Computed properties of Cd2Mg3Hg5S8TeSe (Pm)

Cd2Mg3Hg5S8TeSe was built from CdZn4S4Te (R3m; itself made from ZnS by substitution) by replacing 50% of the Te by Se in an ordered pattern, then replacing Zn by Hg, then replacing 37.5% of the Hg by Mg in an ordered pattern.

How was it computed?
Structure relaxed by PBEsol in the program VASP. Also run on that structure: the hybrid r2SCANh (VASP).

Computing times, on virtual CPUs of a shared server
Method | k-points | One run
PBEsol (VASP) | 5×3×1 | 6.7 min on 1 CPU
r2SCANh (VASP) | 3×2×1 | 6.6 min on 8 CPUs
One run is the wall time to compute the 20-atom cell from scratch, at fixed geometry with those k-points, plus any analysis of its bands, orbitals and charges, which differs between methods.

The r2SCANh k-mesh misses a band edge, which was reached by a step of 0.16 eV along the PBEsol bands. Spin-orbit coupling is left out of the properties listed below, though the crystal holds Hg and Te. The formation energy's elemental references include the S8 molecule.

Where are the atoms?
The crystal is monoclinic (Pm). Its primitive cell in extended XYZ format, in Å:
20
Lattice="0 -4.1757 0 7.1926 0 -0.0163 -2.4414 0 17.1033" pbc="T T T"
S -0.005 0 4.384
S 3.509 -2.088 4.406
S 5.975 -2.088 7.691
S 2.368 0 7.775
S 0.058 0 11.08
S 3.522 -2.088 10.928
S 4.734 0 14.349
S 1.202 -2.088 14.466
Hg 4.739 0 3.542
Hg -1.179 -2.088 10.27
Hg -0.02 0 13.648
Hg 3.556 -2.088 13.462
Hg 4.663 0 16.871
Mg 1.133 -2.088 3.74
Mg 2.386 0 10.229
Mg 1.317 -2.088 16.89
Cd -0.024 0 6.926
Cd 3.557 -2.088 6.946
Se 4.715 0 0.86
Te 1.285 -2.088 0.956

What does the calculation predict?
Property | Method and value
Band gap (eV) | PBEsol gives 0.00, r2SCANh gives 0.27
Formation energy (eV/atom) | PBEsol gives −0.573
Volume per atom (Å³) | PBEsol gives 25.68

It has no band gap in PBEsol. Local-orbital LDA in the program CP2K has no result, as its relaxation didn't settle in 14 steps.

What is known of its stability?
At 0 K, the machine-learned potential MACE-MPA-0 finds no imaginary vibration in a supercell of 40 atoms. Its PBEsol energy of mixing from Cd2Hg8S8TeSe and Cd2Mg8S8TeSe in the Pm structure is +13 meV/atom.